Relaxed structures: Ag5Zn8

In Ag5Zn8, one Zn atom in 16 (12-fold site) was replaced by Mg, Al or Cd. All runs used one cell of 26 atoms, in which the atoms and the lattice relaxed.

Mg substituting for Zn (12-fold site) in Ag5Zn8 (I-43m), 1 in 16, relaxed in PBEsol (VASP):
{"group": "R3m", "cell": {"a": 13.157, "c": 7.944}, "sites": [["Ag", "3a", 0, 0, 0.6329], ["Ag", "9b", 0.0942, 0.5471, 0.8998], ["Ag", "9b", 0.2141, 0.4283, 0.7882], ["Ag", "9b", 0.2155, 0.4311, 0.4346], ["Mg", "3a", 0, 0, 0.2382], ["Zn", "9b", 0.073, 0.1459, 0.9255], ["Zn", "9b", 0.1055, 0.5528, 0.2658], ["Zn", "9b", 0.2004, 0.1002, 0.4444], ["Zn", "18c", 0.0102, 0.3602, 0.6423]]}

Al substituting for Zn (12-fold site) in Ag5Zn8 (I-43m), 1 in 16, relaxed in PBEsol (VASP):
{"group": "R3", "cell": {"a": 13.085, "c": 7.971}, "sites": [["Ag", "3a", 0, 0, 0.6325], ["Ag", "9b", 0.0987, 0.5499, 0.904], ["Ag", "9b", 0.213, 0.7821, 0.4315], ["Ag", "9b", 0.2137, 0.4287, 0.7863], ["Al", "3a", 0, 0, 0.2279], ["Zn", "9b", 0.0039, 0.6363, 0.667], ["Zn", "9b", 0.005, 0.3189, 0.9518], ["Zn", "9b", 0.0721, 0.1462, 0.9248], ["Zn", "9b", 0.0973, 0.8677, 0.599], ["Zn", "9b", 0.1979, 0.0792, 0.4425]]}

Cd substituting for Zn (12-fold site) in Ag5Zn8 (I-43m), 1 in 16, relaxed in PBEsol (VASP):
{"group": "R3m", "cell": {"a": 13.172, "c": 7.965}, "sites": [["Ag", "3a", 0, 0, 0.3622], ["Ag", "9b", 0.0925, 0.5462, 0.5451], ["Ag", "9b", 0.098, 0.549, 0.8984], ["Ag", "9b", 0.2118, 0.4236, 0.438], ["Cd", "3a", 0, 0, 0.7592], ["Zn", "9b", 0.0992, 0.1985, 0.5556], ["Zn", "9b", 0.1471, 0.0736, 0.0756], ["Zn", "9b", 0.2191, 0.4382, 0.0683], ["Zn", "18c", 0.0271, 0.3432, 0.6892]]}
